Relaxed structures: WPd9Zn2

In WPd9Zn2, one Pd atom in 36 (site 2 of 4) was replaced by Ni, In or Pt. All runs used one cell of 48 atoms, in which the atoms and the lattice relaxed.

WPd9Zn2 (P4/mmm), relaxed in PBEsol:
{"group": "P4/mmm", "cell": {"a": 3.849, "c": 11.636}, "sites": [["Pd", "1c", 0.5, 0.5, 0], ["Pd", "2e", 0, 0.5, 0.5], ["Pd", "2h", 0.5, 0.5, 0.3308], ["Pd", "4i", 0, 0.5, 0.1623], ["W", "1a", 0, 0, 0], ["Zn", "2g", 0, 0, 0.3394]]}

WPd9Zn2 (P4/mmm), relaxed in HSE06:
{"group": "P4/mmm", "cell": {"a": 3.862, "c": 11.861}, "sites": [["Pd", "1c", 0.5, 0.5, 0], ["Pd", "2e", 0, 0.5, 0.5], ["Pd", "2h", 0.5, 0.5, 0.3277], ["Pd", "4i", 0, 0.5, 0.1586], ["W", "1a", 0, 0, 0], ["Zn", "2g", 0, 0, 0.3402]]}

Ni substituting for Pd (site 2 of 4) in WPd9Zn2 (P4/mmm), 1 in 36, spin-polarized, relaxed in r2SCAN:
{"group": "Immm", "cell": {"a": 7.702, "b": 7.761, "c": 23.442}, "sites": [["Ni", "2d", 0, 0.5, 0], ["Pd", "2a", 0, 0, 0], ["Pd", "2b", 0, 0.5, 0.5], ["Pd", "2c", 0, 0, 0.5], ["Pd", "4i", 0, 0, 0.1684], ["Pd", "4i", 0, 0, 0.3326], ["Pd", "4j", 0, 0.5, 0.1708], ["Pd", "4j", 0, 0.5, 0.3308], ["Pd", "8m", 0.2387, 0.5, 0.0838], ["Pd", "8m", 0.2469, 0, 0.2498], ["Pd", "8m", 0.2481, 0.5, 0.4158], ["Pd", "8n", 0.2418, 0.2554, 0], ["Pd", "16o", 0.2499, 0.2496, 0.3311], ["W", "8l", 0, 0.2497, 0.2504], ["Zn", "8l", 0, 0.2467, 0.0808], ["Zn", "8l", 0, 0.2474, 0.421]]}

Ni substituting for Pd (site 2 of 4) in WPd9Zn2 (P4/mmm), 1 in 36, spin-polarized, relaxed in PBEsol:
{"group": "Immm", "cell": {"a": 7.669, "b": 7.706, "c": 23.21}, "sites": [["Ni", "2d", 0, 0.5, 0], ["Pd", "2a", 0, 0, 0], ["Pd", "2b", 0, 0.5, 0.5], ["Pd", "2c", 0, 0, 0.5], ["Pd", "4i", 0, 0, 0.1683], ["Pd", "4i", 0, 0, 0.3326], ["Pd", "4j", 0, 0.5, 0.1697], ["Pd", "4j", 0, 0.5, 0.3314], ["Pd", "8m", 0.2415, 0.5, 0.0833], ["Pd", "8m", 0.2484, 0, 0.2499], ["Pd", "8m", 0.2494, 0.5, 0.4159], ["Pd", "8n", 0.2441, 0.2536, 0], ["Pd", "16o", 0.25, 0.2497, 0.3316], ["W", "8l", 0, 0.2497, 0.2503], ["Zn", "8l", 0, 0.2485, 0.4205], ["Zn", "8l", 0, 0.2503, 0.0801]]}

In substituting for Pd (site 2 of 4) in WPd9Zn2 (P4/mmm), 1 in 36, relaxed in r2SCAN:
{"group": "Immm", "cell": {"a": 7.71, "b": 7.812, "c": 23.517}, "sites": [["In", "2d", 0, 0.5, 0], ["Pd", "2a", 0, 0, 0], ["Pd", "2b", 0, 0.5, 0.5], ["Pd", "2c", 0, 0, 0.5], ["Pd", "4i", 0, 0, 0.1699], ["Pd", "4i", 0, 0, 0.3308], ["Pd", "4j", 0, 0.5, 0.17], ["Pd", "4j", 0, 0.5, 0.3305], ["Pd", "8m", 0.2452, 0.5, 0.0848], ["Pd", "8m", 0.2464, 0.5, 0.4152], ["Pd", "8m", 0.2493, 0, 0.2499], ["Pd", "8n", 0.2459, 0.2503, 0], ["Pd", "16o", 0.2496, 0.2498, 0.3305], ["W", "8l", 0, 0.2508, 0.2503], ["Zn", "8l", 0, 0.2337, 0.0841], ["Zn", "8l", 0, 0.248, 0.4208]]}

In substituting for Pd (site 2 of 4) in WPd9Zn2 (P4/mmm), 1 in 36, relaxed in PBEsol:
{"group": "Immm", "cell": {"a": 7.675, "b": 7.764, "c": 23.301}, "sites": [["In", "2d", 0, 0.5, 0], ["Pd", "2a", 0, 0, 0], ["Pd", "2b", 0, 0.5, 0.5], ["Pd", "2c", 0, 0, 0.5], ["Pd", "4i", 0, 0, 0.1698], ["Pd", "4i", 0, 0, 0.3309], ["Pd", "4j", 0, 0.5, 0.1695], ["Pd", "4j", 0, 0.5, 0.331], ["Pd", "8m", 0.2465, 0.5, 0.0846], ["Pd", "8m", 0.247, 0.5, 0.4156], ["Pd", "8m", 0.25, 0, 0.2499], ["Pd", "8n", 0.2467, 0.2499, 0], ["Pd", "16o", 0.2495, 0.2498, 0.3309], ["W", "8l", 0, 0.2509, 0.2502], ["Zn", "8l", 0, 0.2352, 0.0842], ["Zn", "8l", 0, 0.2484, 0.4203]]}

Pt substituting for Pd (site 2 of 4) in WPd9Zn2 (P4/mmm), 1 in 36, relaxed in r2SCAN:
{"group": "Immm", "cell": {"a": 7.739, "b": 7.749, "c": 23.484}, "sites": [["Pd", "2a", 0, 0, 0], ["Pd", "2b", 0, 0.5, 0.5], ["Pd", "2c", 0, 0, 0.5], ["Pd", "4i", 0, 0, 0.1692], ["Pd", "4i", 0, 0, 0.331], ["Pd", "4j", 0, 0.5, 0.1695], ["Pd", "4j", 0, 0.5, 0.3305], ["Pd", "8m", 0.2495, 0, 0.25], ["Pd", "8m", 0.2496, 0.5, 0.4149], ["Pd", "8m", 0.2498, 0.5, 0.085], ["Pd", "8n", 0.2498, 0.2501, 0.5], ["Pd", "16o", 0.25, 0.25, 0.3307], ["Pt", "2d", 0, 0.5, 0], ["W", "8l", 0, 0.2498, 0.25], ["Zn", "8l", 0, 0.2496, 0.08], ["Zn", "8l", 0, 0.25, 0.42]]}

Pt substituting for Pd (site 2 of 4) in WPd9Zn2 (P4/mmm), 1 in 36, relaxed in PBEsol:
{"group": "Immm", "cell": {"a": 7.697, "b": 7.704, "c": 23.271}, "sites": [["Pd", "2a", 0, 0, 0], ["Pd", "2b", 0, 0.5, 0.5], ["Pd", "2c", 0, 0, 0.5], ["Pd", "4i", 0, 0, 0.1688], ["Pd", "4i", 0, 0, 0.3314], ["Pd", "4j", 0, 0.5, 0.169], ["Pd", "4j", 0, 0.5, 0.331], ["Pd", "8m", 0.2496, 0.5, 0.4154], ["Pd", "8m", 0.2497, 0.5, 0.0845], ["Pd", "8m", 0.2497, 0, 0.25], ["Pd", "8n", 0.25, 0.2499, 0], ["Pd", "16o", 0.25, 0.25, 0.3311], ["Pt", "2d", 0, 0.5, 0], ["W", "8l", 0, 0.2499, 0.25], ["Zn", "8l", 0, 0.2492, 0.0805], ["Zn", "8l", 0, 0.2499, 0.4197]]}

Pt substituting for Pd (site 2 of 4) in WPd9Zn2 (P4/mmm), 1 in 36, relaxed in HSE06:
{"group": "Immm", "cell": {"a": 7.724, "b": 7.726, "c": 23.713}, "sites": [["Pd", "2b", 0, 0.5, 0.5], ["Pd", "2c", 0, 0, 0.5], ["Pd", "2d", 0, 0.5, 0], ["Pd", "4i", 0, 0, 0.171], ["Pd", "4i", 0, 0, 0.3291], ["Pd", "4j", 0, 0.5, 0.1704], ["Pd", "4j", 0, 0.5, 0.3296], ["Pd", "8m", 0.2491, 0, 0.4138], ["Pd", "8m", 0.2492, 0.5, 0.25], ["Pd", "8m", 0.2496, 0, 0.0861], ["Pd", "8n", 0.2497, 0.2494, 0], ["Pd", "16o", 0.2499, 0.2501, 0.3293], ["Pt", "2a", 0, 0, 0], ["W", "8l", 0, 0.2504, 0.25], ["Zn", "8l", 0, 0.2501, 0.0799], ["Zn", "8l", 0, 0.2503, 0.4201]]}
